HgGa2S4 (P-42m)

The starting structure is that of ZnGa2S4 (P-42m), with Zn replaced by Hg.

How was it computed?
PBE: plane-wave DFT (our DFT code), gave the structure
G0W0@PBE: many-body GW (VASP), at the PBE geometry
PET-OMAD-S+D3(BJ): machine-learned potential, relaxed for itself

Computing times, on virtual CPUs of a shared Intel Xeon (Granite Rapids) server
Method | k-points | One run
PBE (our DFT code) | 5×5×5 | 39 s on 1 CPU
r2SCAN (our DFT code) | 5×5×5 | 25 s on 1 CPU
HSEsol (our DFT code) | 3×3×3 | 2.7 min on 1 CPU
G0W0@PBE (VASP) | 2×2×2 | not given
PET-OMAD-S+D3(BJ) | n/a | under 1 s on 1 CPU
One run is the wall time to compute the 7-atom cell from scratch, at fixed geometry with those k-points, plus any analysis of its bands, orbitals and charges, which differs between methods.

The G0W0@PBE gap is rough, as its k-mesh is coarse. Spin-orbit coupling is left out of the properties listed below, though the crystal holds Hg. The formation energy's elemental references include the S8 molecule.

Where are the atoms?
The crystal is tetragonal (P-42m). Its primitive cell in JSON:
{"lattice_angstrom": [[5.2824, 0.0, 0.0], [0.0, 5.2824, 0.0], [0.0, 0.0, 5.9242]], "species": ["S", "S", "S", "S", "Ga", "Ga", "Hg"], "fractional": [[0.7289, 0.7289, 0.2681], [0.2711, 0.2711, 0.2681], [0.2711, 0.7289, 0.7319], [0.7289, 0.2711, 0.7319], [0.0, 0.5, 0.5], [0.5, 0.0, 0.5], [0.0, 0.0, 0.0]]}

What does the calculation predict?
Property | PBE | G0W0@PBE | PET-OMAD-S+D3(BJ)
Band gap (eV) | 1.17 | 1.95 | n/a
Formation energy (eV/atom) | −0.540 | n/a | −0.652
Volume per atom (Å³) | 23.61 | n/a | 21.32
Bulk modulus (GPa) | 43 | n/a | 51
Harmonic-mean electron mass (m_e) | 0.160 | n/a | n/a

In PBE the gap is nearly direct; the valence edge is mainly S p; the conduction edge is mainly Hg s, Ga s and S s.

What is known of its stability?
At 0 K, PBE finds no imaginary vibration at the zone centre.